Monoclinic CaPbS2 from first principles

This crystal was built from MgPbS2 (C2/m; itself made from PbS by substitution) by replacing Mg by Ca.

How was it computed?
The geometry is from PBEsol (our DFT code, 420 eV cutoff) under symmetry constraints. Single-point runs followed with G0W0@r2SCAN (VASP).

Computing times, on virtual CPUs of a shared AMD EPYC server
Method | k-points | One run
PBEsol (our DFT code) | 7×3×7 | 67 s on 1 CPU
r2SCAN (VASP) | 7×3×7 | not given
MS1 (VASP) | 7×3×7 | not given
HSE06 (our DFT code) | 4×2×4 | 70 s on 2 CPUs
r2SCANh (our DFT code) | 4×2×4 | 2 min on 2 CPUs
G0W0@r2SCAN (VASP) | 4×2×4 | not given
One run is the wall time to compute the 12-atom cell from scratch, at fixed geometry with those k-points, plus any analysis of its bands, orbitals and charges, which differs between methods.

The G0W0@r2SCAN gap is rough, as its basis and k-mesh aren't fully converged. Spin-orbit coupling is left out of the properties listed below, though the crystal holds Pb. The formation energy's elemental references include the S8 molecule. For the thermal conductivity, force constants were fitted to randomly displaced supercells, with k-meshes of their own, for the phonons' Boltzmann equation with three-phonon, four-phonon and isotope scattering. The crystal is perfect, ordered and at its 0 K volume, and conduction and scattering by electrons are left out. With PBEsol, half of about 90 measured crystals came within a fifth and nine in ten within a factor of 1.7, not counting the softest and most anharmonic, for which no value is given. Heat that tunnels between modes is added, by Wigner's formula.

Where are the atoms?
The crystal is monoclinic (C2/m). Its primitive cell in POSCAR format:
CaPbS2
1.0
0 4.0686 0
-1.8611 0 8.0139
8.902 -2.0343 0.0153
Ca S Pb
3 6 3
Direct
0.3317 0.6634 0.6634
0 0.5 0
0.6683 0.3366 0.3366
0.1678 0.0993 0.3356
0.8322 0.9007 0.6644
0.4945 0.735 0.9891
0.1665 0.5755 0.333
0.8335 0.4245 0.667
0.5055 0.265 0.0109
0 0 0
0.666 0.8309 0.3319
0.334 0.1691 0.6681

What does the calculation predict?
Property | PBEsol | G0W0@r2SCAN
Band gap (eV) | 1.79 | 2.56
Formation energy (eV/atom) | −1.374 | n/a
Volume per atom (Å³) | 24.20 | n/a
Mean lattice thermal conductivity at 300 K (W/(m K)) | 2.50 | n/a

In PBEsol the gap is indirect; the valence edge is mainly S p and Pb s.

What is known of its stability?
At 0 K, PBEsol finds no imaginary vibration at the zone centre.